Relaxed structures: Sn2F3I

In Sn2F3I, every I atom was replaced by Cl or Br. Each began in the structure of Sn2F3I, and the atoms and the lattice relaxed within its symmetry.

Sn2F3I (Cmcm), relaxed in r2SCAN:
{"group": "Cmcm", "cell": {"a": 4.311, "b": 14.18, "c": 9.051}, "sites": [["F", "4c", 0, 0.2077, 0.75], ["F", "8f", 0, 0.2902, 0.0398], ["I", "4c", 0, 0.4989, 0.75], ["Sn", "8f", 0, 0.1417, 0.5381]]}

Sn2F3I (Cmcm), relaxed in PBEsol:
{"group": "Cmcm", "cell": {"a": 4.274, "b": 13.584, "c": 9.068}, "sites": [["F", "4c", 0, 0.2073, 0.75], ["F", "8f", 0, 0.2918, 0.0423], ["I", "4c", 0, 0.4895, 0.75], ["Sn", "8f", 0, 0.1363, 0.5394]]}

Sn2F3I (Cmcm), relaxed in r2SCAN+SOC:
{"group": "Cmcm", "cell": {"a": 4.311, "b": 14.191, "c": 9.045}, "sites": [["F", "4c", 0, 0.2078, 0.75], ["F", "8f", 0, 0.2901, 0.0397], ["I", "4c", 0, 0.4993, 0.75], ["Sn", "8f", 0, 0.1418, 0.5381]]}

Sn2F3Cl (Cmcm), unstable to distortion according to a learned potential, relaxed in PBEsol (doubtful: two programs disagree under PBEsol):
{"group": "Cmcm", "cell": {"a": 4.148, "b": 13.452, "c": 8.963}, "sites": [["Cl", "4c", 0, 0.479, 0.25], ["F", "4c", 0, 0.2106, 0.75], ["F", "8f", 0, 0.2926, 0.0388], ["Sn", "8f", 0, 0.1332, 0.5443]]}

Sn2F3Cl (Cmcm), unstable to distortion according to a learned potential, relaxed in r2SCAN+SOC:
{"group": "Cmcm", "cell": {"a": 4.162, "b": 13.845, "c": 8.769}, "sites": [["Cl", "4c", 0, 0.4752, 0.25], ["F", "4c", 0, 0.2073, 0.75], ["F", "8f", 0, 0.2913, 0.0386], ["Sn", "8f", 0, 0.1364, 0.5372]]}

Sn2F3Br (Cmcm), relaxed in PBEsol:
{"group": "Cmcm", "cell": {"a": 4.199, "b": 13.416, "c": 8.892}, "sites": [["Br", "4c", 0, 0.4966, 0.25], ["F", "4c", 0, 0.2072, 0.75], ["F", "8f", 0, 0.2931, 0.0402], ["Sn", "8f", 0, 0.1335, 0.5386]]}

Sn2F3Br (Cmcm), relaxed in r2SCAN+SOC:
{"group": "Cmcm", "cell": {"a": 4.225, "b": 13.888, "c": 8.831}, "sites": [["Br", "4c", 0, 0.4884, 0.25], ["F", "4c", 0, 0.2065, 0.75], ["F", "8f", 0, 0.2913, 0.039], ["Sn", "8f", 0, 0.1378, 0.5358]]}

Sn2F3Br (Cmcm), held on the lattice of Sn2F3I, relaxed in r2SCAN:
{"group": "Cmcm", "cell": {"a": 4.311, "b": 14.182, "c": 9.051}, "sites": [["Br", "4c", 0, 0.479, 0.25], ["F", "4c", 0, 0.2091, 0.75], ["F", "8f", 0, 0.2903, 0.0353], ["Sn", "8f", 0, 0.1413, 0.5409]]}

Sn2F3Br (Cmcm), held on the lattice of Sn2F3I, relaxed in PBEsol:
{"group": "Cmcm", "cell": {"a": 4.274, "b": 13.584, "c": 9.068}, "sites": [["Br", "4c", 0, 0.4886, 0.25], ["F", "4c", 0, 0.2098, 0.75], ["F", "8f", 0, 0.2925, 0.0369], ["Sn", "8f", 0, 0.1362, 0.543]]}

Sn2F3Br (Cmcm), held on the lattice of Sn2F3I, relaxed in r2SCAN+SOC:
{"group": "Cmcm", "cell": {"a": 4.311, "b": 14.19, "c": 9.046}, "sites": [["Br", "4c", 0, 0.4786, 0.25], ["F", "4c", 0, 0.2092, 0.75], ["F", "8f", 0, 0.2901, 0.0353], ["Sn", "8f", 0, 0.1414, 0.5408]]}
